Relaxed structures: Mo7Ag

In Mo7Ag, every Ag atom was replaced by Cu or Rh. Each began in the structure of Mo7Ag, and the atoms and the lattice relaxed within its symmetry.

Mo7Cu (P4/mmm), relaxed in r2SCAN:
{"group": "P4/mmm", "cell": {"a": 6.206, "c": 3.168}, "sites": [["Cu", "1b", 0, 0, 0.5], ["Mo", "1d", 0.5, 0.5, 0.5], ["Mo", "2e", 0, 0.5, 0.5], ["Mo", "4j", 0.2508, 0.2508, 0]]}

Mo7Cu (P4/mmm), relaxed in PBEsol:
{"group": "P4/mmm", "cell": {"a": 6.166, "c": 3.147}, "sites": [["Cu", "1b", 0, 0, 0.5], ["Mo", "1d", 0.5, 0.5, 0.5], ["Mo", "2e", 0, 0.5, 0.5], ["Mo", "4j", 0.2507, 0.2507, 0]]}

Mo7Rh (P4/mmm), unstable to distortion according to a learned potential, relaxed in PBEsol:
{"group": "P4/mmm", "cell": {"a": 6.221, "c": 3.134}, "sites": [["Mo", "1d", 0.5, 0.5, 0.5], ["Mo", "2e", 0, 0.5, 0.5], ["Mo", "4j", 0.2551, 0.2551, 0], ["Rh", "1b", 0, 0, 0.5]]}

Mo7Cu (P4/mmm), held on the lattice of Mo7Ag, relaxed in r2SCAN:
{"group": "P4/mmm", "cell": {"a": 6.3, "c": 3.192}, "sites": [["Cu", "1b", 0, 0, 0.5], ["Mo", "1d", 0.5, 0.5, 0.5], ["Mo", "2e", 0, 0.5, 0.5], ["Mo", "4j", 0.2517, 0.2517, 0]]}

Mo7Cu (P4/mmm), held on the lattice of Mo7Ag, relaxed in PBEsol:
{"group": "P4/mmm", "cell": {"a": 6.257, "c": 3.171}, "sites": [["Cu", "1b", 0, 0, 0.5], ["Mo", "1d", 0.5, 0.5, 0.5], ["Mo", "2e", 0, 0.5, 0.5], ["Mo", "4j", 0.2516, 0.2516, 0]]}
